Triclinic Sn5CdTe3Se3 from first principles

This crystal was modelled from Sn5GeSe6 (C2/m) by replacing Ge by Cd, then replacing 50% of the Se by Te in an ordered pattern.

VASP relaxed the cell in r2SCAN, with PBE PAW potentials (Se, Cd, Sn_d, Te), a 450 eV cutoff, Gaussian smearing of 0.02 eV. That geometry also served for the hybrid HSE06 (VASP). A copy was also relaxed with PBEsol (GPAW).

Computing times, on virtual CPUs of a shared Intel Xeon server
Method | k-points | One run
r2SCAN (VASP) | 5×5×4 | not given
r2SCAN (GPAW) | 5×5×4 | 21 min on 8 CPUs
PBEsol (GPAW) | 5×5×4 | 3.8 min on 8 CPUs
r2SCAN+rVV10 (VASP) | 5×5×4 | not given
B1WC (VASP) | 2×2×2 | not given
HSE06 (VASP) | 3×3×2 | not given
One run is the wall time to compute the 12-atom cell from scratch, at fixed geometry with those k-points, plus any analysis of its bands, orbitals and charges, which differs between methods. Semilocal runs correct the energies, forces and stresses of B1WC (VASP) for a coarse k-mesh, and a single run's time leaves them out.

Spin-orbit coupling is left out of the properties listed below, though the crystal holds Te.

Property | r2SCAN | HSE06 | PBEsol
Band gap (eV) | 0.51 | 0.69 | 0.00
Formation energy (eV/atom) | −0.358 | n/a | −0.343
Volume per atom (Å³) | 30.44 | n/a | 28.24
Harmonic-mean hole mass (m_e) | 0.17 | n/a | n/a

In r2SCAN the gap is indirect; the valence edge is mainly Sn s, Te p and Se p.

At 0 K, the machine-learned potential PET-MAD-S 1.6 finds no imaginary vibration at the zone centre.

The crystal is triclinic (P1). Its primitive cell in POSCAR format:
Sn5CdTe3Se3
1.0
3.7762 -6.4917 -0.2183
3.7951 6.5023 0.0857
-2.64 0.1621 7.4763
Cd Se Te Sn
1 3 3 5
Direct
0.4755 0.5184 0.5641
0.2582 0.2385 0.7416
0.7539 0.7417 0.2098
0.5791 0.9211 0.7263
0.892 0.5674 0.7084
0.1231 0.4214 0.254
0.4214 0.076 0.2289
0.9845 0.99 0.0104
0.6588 0.3488 0.003
0.35 0.6691 0.016
0.8242 0.1505 0.5214
0.1794 0.857 0.5159

Cd has 2 Se at 2.74 to 2.76 and 2 Te at 2.90 to 2.91 Å; Sn has 3 Se at 2.79 to 3.40 and 3 Te at 3.01 to 3.52 Å.